Relaxed structures: MgSnTa2O8

Biaxial strain was applied to MgSnTa2O8 in the (010) plane. Positive strain is tensile. Indices refer to the conventional cell of the ordered crystal (Amm2). The atoms and the rest of the lattice relaxed, so that the only stress is the imposed one.

MgSnTa2O8 (Amm2), -1% biaxial strain in the (010) plane, relaxed in PBE (GPAW):
{"group": "Amm2", "cell": {"a": 6.297, "b": 5.723, "c": 9.289}, "sites": [["Mg", "2b", 0.5, 0, 0.1592], ["O", "4c", 0.2366, 0, 0.7089], ["O", "4c", 0.2664, 0, 0.2956], ["O", "4d", 0, 0.2386, 0.4879], ["O", "4e", 0.5, 0.2308, 0.5149], ["Sn", "2a", 0, 0, 0.8393], ["Ta", "4c", 0.2605, 0, 0.4934]]}

MgSnTa2O8 (Amm2), -0.5% biaxial strain in the (010) plane, relaxed in PBE (GPAW):
{"group": "Amm2", "cell": {"a": 6.328, "b": 5.701, "c": 9.336}, "sites": [["Mg", "2b", 0.5, 0, 0.1605], ["O", "4c", 0.2348, 0, 0.7078], ["O", "4c", 0.268, 0, 0.2968], ["O", "4d", 0, 0.2386, 0.4867], ["O", "4e", 0.5, 0.231, 0.5157], ["Sn", "2a", 0, 0, 0.8383], ["Ta", "4c", 0.2608, 0, 0.4936]]}

MgSnTa2O8 (Amm2), +0.5% biaxial strain in the (010) plane, relaxed in PBE (GPAW):
{"group": "Amm2", "cell": {"a": 6.392, "b": 5.66, "c": 9.43}, "sites": [["Mg", "2b", 0.5, 0, 0.1629], ["O", "4c", 0.2312, 0, 0.7054], ["O", "4c", 0.2712, 0, 0.2992], ["O", "4d", 0, 0.2386, 0.4845], ["O", "4e", 0.5, 0.2315, 0.5173], ["Sn", "2a", 0, 0, 0.8364], ["Ta", "4c", 0.2616, 0, 0.494]]}

MgSnTa2O8 (Amm2), +1% biaxial strain in the (010) plane, relaxed in PBE (GPAW):
{"group": "Amm2", "cell": {"a": 6.424, "b": 5.639, "c": 9.477}, "sites": [["Mg", "2b", 0.5, 0, 0.164], ["O", "4c", 0.2295, 0, 0.7043], ["O", "4c", 0.2728, 0, 0.3004], ["O", "4d", 0, 0.2385, 0.4833], ["O", "4e", 0.5, 0.2318, 0.5181], ["Sn", "2a", 0, 0, 0.8354], ["Ta", "4c", 0.262, 0, 0.4942]]}

MgSnTa2O8 (Amm2), +1% biaxial strain in the (010) plane, other dimensions held, relaxed in PBE (GPAW):
{"group": "Amm2", "cell": {"a": 6.424, "b": 5.68, "c": 9.477}, "sites": [["Mg", "2b", 0.5, 0, 0.1632], ["O", "4c", 0.2288, 0, 0.7043], ["O", "4c", 0.2737, 0, 0.3004], ["O", "4d", 0, 0.2378, 0.4828], ["O", "4e", 0.5, 0.2305, 0.5185], ["Sn", "2a", 0, 0, 0.8362], ["Ta", "4c", 0.262, 0, 0.4942]]}
